Tetragonal Mn2In3 from first principles

This crystal was built from Ti2In3 (P4/m) by replacing Ti by Mn.

The geometry is from r2SCAN (500 eV cutoff) under symmetry constraints. Values from the hybrid HISS and PBEsol follow a separate relaxation.

Computing times, on virtual CPUs of a shared AMD EPYC server
Method | k-points | One run
r2SCAN | 5×5×7 | 2.1 min on 1 CPU
PBEsol | 5×5×7 | 64 s on 1 CPU
r2SCAN (second run) | 5×5×7 | 76 s on 1 CPU
HISS | 5×5×7 | 55 s on 12 CPUs
PBEsol+DMFT (w2dynamics) | 8×6×6 | not given
One run is the wall time to compute the 10-atom cell from scratch, at fixed geometry with those k-points, plus any analysis of its bands, orbitals and charges, which differs between methods. DMFT's k-points and times are for primitive cells, which can have fewer atoms, and one run covers its bands and all the iterations of its loop.

r2SCAN: This metal's shear constants change too much with the k-mesh or smearing to give. r2SCAN tends to overstate a metal's moments. The formation energy's elemental references include antiferromagnetic fcc Mn. HISS tends to make a metal's bands too wide and its moments too large, so a GGA is often nearer to measurement. HISS is a doubly range-separated hybrid on PBE, with exact exchange only at middle range. Bulk Mn2In3 was computed with parallel spins. At its relaxed geometry under PBEsol, the lower of two antiparallel starts ends about 60 meV per magnetic atom lower, so the moment, gap and stability given are not the ground state's. That test may not hold for r2SCAN, which finds much larger moments.

The crystal is tetragonal (P4/m). Its primitive cell in extended XYZ format, in Å:
10
Lattice="6.9102 0 0 0 6.9102 0 0 0 4.251" pbc="T T T"
Mn 1.399 2.717 0
Mn 5.511 4.193 0
Mn 4.193 1.399 0
Mn 2.717 5.511 0
In 0 0 0
In 3.455 3.455 2.126
In 0.737 4.744 2.126
In 6.173 2.166 2.126
In 2.166 0.737 2.126
In 4.744 6.173 2.126

Property | Method and value
Formation energy (eV/atom) | r2SCAN gives 0.032, PBEsol gives 0.274
Spin moment per atom (μB) | r2SCAN gives 1.62, HISS gives 1.75, PBEsol gives 1.21
Volume per atom (Å³) | r2SCAN gives 20.30, HISS gives 21.52, PBEsol gives 17.88
Bulk modulus (GPa) | r2SCAN gives 56, PBEsol gives 72

It has no band gap in r2SCAN. It has none in HISS either. Dynamical mean-field theory (PBEsol+DMFT in w2dynamics; U = 6 eV and J = 0.76 eV on Mn d) describes the paramagnet at 600 K. Such results depend on U and J. The paramagnet is a metal whose carriers scatter strongly off the large moments of Mn, so no mass enhancement is given. It has unscreened d moments of up to 3.6 μB.

At 0 K, PBEsol finds no imaginary vibration at the zone centre. In r2SCAN it is unstable against its elements.